Relaxed structures: CdZnSeTe

In CdZnSeTe, one Zn atom in 7 was replaced by Ga or Ag. All runs used one cell of 28 atoms, in which the atoms and the lattice relaxed.

Ga substituting for Zn in CdZnSeTe (R3m), 1 in 7, relaxed in PBEsol (GPAW):
{"group": "R3", "cell": {"a": 11.412, "c": 21.07}, "sites": [["Cd", "3a", 0, 0, 0.5673], ["Cd", "9b", 0.0484, 0.2409, 0.2349], ["Cd", "9b", 0.1426, 0.7153, 0.566], ["Ga", "3a", 0, 0, 0.0758], ["Se", "3a", 0, 0, 0.1953], ["Se", "9b", 0.0484, 0.2382, 0.8587], ["Se", "9b", 0.1439, 0.7149, 0.1914], ["Te", "3a", 0, 0, 0.7005], ["Te", "9b", 0.0461, 0.2379, 0.3678], ["Te", "9b", 0.1371, 0.7164, 0.6996], ["Zn", "9b", 0.0447, 0.2355, 0.7429], ["Zn", "9b", 0.144, 0.7126, 0.0757]]}

Ag substituting for Zn in CdZnSeTe (R3m), 1 in 7, relaxed in PBEsol (GPAW):
{"group": "R3", "cell": {"a": 11.334, "c": 21.145}, "sites": [["Ag", "3a", 0, 0, 0.9258], ["Cd", "3a", 0, 0, 0.4326], ["Cd", "9b", 0.0486, 0.8076, 0.0995], ["Cd", "9b", 0.1429, 0.4297, 0.4312], ["Se", "3a", 0, 0, 0.8038], ["Se", "9b", 0.05, 0.8115, 0.476], ["Se", "9b", 0.1436, 0.4289, 0.8082], ["Te", "3a", 0, 0, 0.2998], ["Te", "9b", 0.0489, 0.804, 0.968], ["Te", "9b", 0.1402, 0.4274, 0.2987], ["Zn", "9b", 0.0457, 0.8085, 0.5911], ["Zn", "9b", 0.1443, 0.4288, 0.9233]]}
